Relaxed structures: MoO3

In MoO3, one Mo atom in 8 (site 1 of 2) was replaced by Mg, Co or Ni. All runs used one cell of 32 atoms, in which the atoms and the lattice relaxed.

Mg substituting for Mo (site 1 of 2) in MoO3 (P21/c), 1 in 8, spin-polarized, relaxed in r2SCAN:
32
Lattice="7.2579 -0.0753 -0.114 -0.0759 7.5618 0.1223 0.0338 0.1244 7.9835" pbc="T T T"
O 1.588 0.461 -0.013
O 5.836 3.832 0.028
O 1.584 3.852 0.047
O 5.535 7.085 0.064
O 3.617 4.054 1.619
Mo 1.779 0.378 1.681
O 5.236 1.811 1.699
Mo 5.407 3.551 1.653
O 1.49 5.836 1.877
O 3.547 7.357 1.882
O 7.24 0.246 2.069
O 2.093 2.048 2.13
Mo 1.79 4.17 2.319
O 5.612 5.577 2.327
O 0.048 3.611 2.376
Mo 5.328 7.305 2.397
O 5.101 3.411 3.909
O 5.233 0.039 3.958
O 2.221 4.276 3.974
O 1.924 7.45 4.063
Mo 1.834 0.243 5.616
O 1.625 1.958 5.639
Mo 5.524 3.485 5.584
O 7.159 4.082 5.584
O 7.171 7.225 5.846
Mg 1.839 3.928 5.915
O 5.039 5.538 5.914
O 5.641 1.773 6.069
O 3.607 0.144 6.162
Mo 5.384 7.224 6.347
O 3.753 3.643 6.475
O 1.856 5.859 6.58

Ni substituting for Mo (site 1 of 2) in MoO3 (P21/c), 1 in 8, spin-polarized, relaxed in r2SCAN:
32
Lattice="7.171 -0.0025 -0.0655 -0.0026 7.5307 0.0093 0.0801 0.0093 7.6864" pbc="T T T"
O 5.69 0.247 0.016
O 5.58 3.295 -0.036
O 3.599 7.275 1.533
Mo 1.878 0.322 1.619
O 3.554 4.049 1.563
Mo 5.321 3.45 1.655
O 5.71 5.569 1.667
O 1.457 5.746 1.71
O 2.131 1.982 2.089
O 7.19 0.275 2.235
O 5.053 1.807 2.164
O 0.052 3.472 2.153
Mo 1.768 4.108 2.193
Mo 5.466 7.22 2.18
O 5.13 3.963 3.759
O 2.18 7.363 3.781
O 2.072 4.23 3.902
O 5.103 7.07 3.86
Mo 1.905 0.287 5.413
O 5.19 1.795 5.416
O 2.103 2.023 5.362
Mo 5.386 3.557 5.439
O 0.076 0.126 5.454
O 7.214 3.652 5.48
Ni 1.87 3.874 5.781
O 3.686 4.044 6.096
O 1.664 5.62 6.143
O 5.642 5.617 6.108
O 3.577 7.322 6.128
Mo 5.459 7.338 6.078
O 1.714 3.457 7.513
O 1.557 0.448 7.633

Ni substituting for Mo (site 1 of 2) in MoO3 (P21/c), 1 in 8, spin-polarized, relaxed in PBEsol:
32
Lattice="7.2894 -0.0097 -0.0765 -0.0105 7.4587 -0.0151 0.0688 -0.0157 7.5922" pbc="T T T"
O 5.776 0.283 0.019
O 3.663 7.212 1.481
Mo 1.961 0.27 1.612
Mo 5.39 3.44 1.64
O 5.788 5.517 1.569
O 1.472 5.694 1.632
O 3.61 4.033 1.694
O 0.035 3.408 1.881
O 2.154 1.952 2.084
Mo 1.756 4.028 2.078
Mo 5.598 7.18 2.107
O 5.146 1.784 2.158
O 0.027 0.262 2.279
O 5.455 3.942 3.671
O 2.178 7.244 3.694
O 1.862 4.135 3.83
O 5.196 6.995 3.786
O 5.474 1.746 5.302
O 1.895 1.954 5.314
Mo 1.89 0.194 5.372
Mo 5.508 3.541 5.391
O 0.057 7.353 5.41
O 7.315 3.736 5.64
Ni 1.867 3.827 5.708
O 3.71 3.804 5.744
O 5.543 5.532 6.04
Mo 5.52 7.28 5.951
O 3.637 7.395 5.991
O 1.83 5.59 6.075
O 1.584 0.39 7.532
O 5.53 3.251 7.513
O 1.905 3.412 7.467
